InMnVO6 (P42nm)

The starting structure is that of SbCrVO6 (P42nm), with Cr replaced by Mn, and Sb replaced by In.

VASP relaxed the atoms and the lattice in PBE+U, with PBE PAW potentials (O, V_pv, Mn_pv, In_d), a 520 eV cutoff, Gaussian smearing of 0.05 eV, U = 3.25 eV on V d, U = 3.9 eV on Mn d and 5×5×3 k-points along the computed cell's own vectors. r2SCAN was run once at that geometry, with no U, from the same starting spins. The spins are collinear and spin–orbit coupling is left out, so no moment has an orbital part. An atom's moment is the part within a sphere round it, so the atoms' moments needn't add up to the cell's. In a test, such moments on V to Ni lay typically 0.2 to 0.4 μB from measured ordered moments. In a test, a search of spin orders like the one below ended with antiparallel spins for three in four known antiferromagnets, and with parallel ones for seven in eight ferromagnets.

Computing times, on virtual CPUs of a shared server
Method | k-points | Work | Runs | Total CPU time
PBE+U (VASP) | 5×5×3 | 1 cell of 18 atoms, relaxed | 3 | 23 min
r2SCAN (VASP) | 5×5×3 | 1 cell of 18 atoms, fixed geometry | 1 | 17 min
A total includes any relaxation, mostly from another method's geometry, and further runs for band edges, spin states, other properties or references, whose cells and meshes can differ.

The PBE+U formation energy is against the pure elements, each relaxed by the same method but with no U on V or Mn. It includes the fitted corrections of Wang et al. (2021) that the Materials Project uses: −0.687 eV for each O, −1.700 eV for each V and −1.668 eV for each Mn. In a test on known compounds, such values lay typically 0.05 eV per atom from measured enthalpies, and over 0.18 in one case of ten. It doesn't show whether the crystal is stable against other compounds.

The crystal is tetragonal (P42nm). Its 18-atom cell in JSON:
{"lattice_angstrom": [[4.6643, 0.0, 0.0], [0.0, 4.6643, 0.0], [0.0, 0.0, 9.0923]], "species": ["O", "O", "O", "O", "O", "O", "O", "O", "O", "O", "O", "O", "V", "V", "Mn", "Mn", "In", "In"], "fractional": [[0.2929, 0.7071, 0.853], [0.7071, 0.2929, 0.853], [0.7929, 0.7929, 0.353], [0.2071, 0.2071, 0.353], [0.292, 0.708, 0.485], [0.708, 0.292, 0.485], [0.792, 0.792, 0.985], [0.208, 0.208, 0.985], [0.324, 0.676, 0.1645], [0.676, 0.324, 0.1645], [0.824, 0.824, 0.6645], [0.176, 0.176, 0.6645], [0.0, 0.0, 0.4961], [0.5, 0.5, 0.9961], [0.5, 0.5, 0.3332], [0.0, 0.0, 0.8332], [0.0, 0.0, 0.1656], [0.5, 0.5, 0.6656]]}

Spin moments in μB, in the same order of atoms:
PBE+U: −0.04 −0.04 −0.04 −0.04 −0.03 −0.03 −0.03 −0.03 −0.05 −0.05 −0.05 −0.05 0.10 0.10 3.10 3.10 0.01 0.01
r2SCAN: −0.01 −0.01 −0.01 −0.01 0.01 0.01 0.01 0.01 −0.01 −0.01 −0.01 −0.01 0.08 0.08 2.85 2.85 0.01 0.01

Property | Method and value
Net spin moment of the 18-atom cell | PBE+U gives 6.00 μB, r2SCAN gives 6.00 μB
Formation energy | PBE+U gives −1.963 eV/atom
Volume | PBE+U gives 10.99 Å³ per atom

In PBE+U the state given has parallel spins, and a gap at the computed k-points. Its spins started with sizes of 3 μB on V and 5 μB on Mn. The crystal was first relaxed from a start with parallel spins, and one other pattern of signs was then tried at that geometry. The first state is the one given. The other had antiparallel spins that cancel, and lay 14 meV per atom of Mn above it. An order that wasn't tried may lie lower. The relaxation kept the symmetry of the atoms and their starting spins. Any distortions of under 0.02 Å were then averaged out.